Crystal record: Ta3Ti3BSi2 (P-62m)

Ta3Ti3BSi2 was derived from Ti6BSi2 (P-62m) by making a 1 + 1 superlattice of Ti and Ta (0001) planes.

The geometry is from PBE (VASP, 520 eV cutoff) under symmetry constraints. Values from the machine-learned potential PET-OMAD-S follow a separate relaxation.

Computing times, on virtual CPUs of a shared server
Method | k-points | One run
PBE (VASP) | 10×6×6 | not given
rSCAN (GPAW) | 10×6×6 | 2.6 min on 8 CPUs
PET-OMAD-S | n/a | under 1 s on 1 CPU
One run is the wall time to compute the 9-atom cell from scratch, at fixed geometry with those k-points, plus any analysis of its bands, orbitals and charges, which differs between methods.

The density of states is a broadened average over interpolated bands, and can be 20% or more from the value at the Fermi level itself. The orbitals' densities at the program's own Fermi level add up to more than the PBE density of states. Two such values in three are over 10% too low, and some by half.

Formation energy (eV/atom): PBE gives −0.558, PET-OMAD-S gives −0.636
Volume per atom (Å³): PBE gives 15.24, PET-OMAD-S gives 14.80
Bulk modulus (GPa): PET-OMAD-S gives 171
Density of states within 0.4 eV of E_F (states/eV per atom): PBE gives 0.67

It has no band gap in PBE, and the states at the Fermi level are mainly Ta d and Ti d.

At 0 K, PET-OMAD-S finds no imaginary vibration in a supercell of 18 atoms.

data_Ta3Ti3BSi2
_symmetry_space_group_name_H-M 'P-62m'
_symmetry_Int_Tables_number 189
_cell_length_a 6.854
_cell_length_b 6.854
_cell_length_c 3.372
_cell_angle_alpha 90
_cell_angle_beta 90
_cell_angle_gamma 120
loop_
_atom_site_label
_atom_site_fract_x
_atom_site_fract_y
_atom_site_fract_z
B1 0 0 0
Si1 0.3333 0.6667 0.5
Ta1 0 0.2449 0.5
Ti1 0 0.6038 0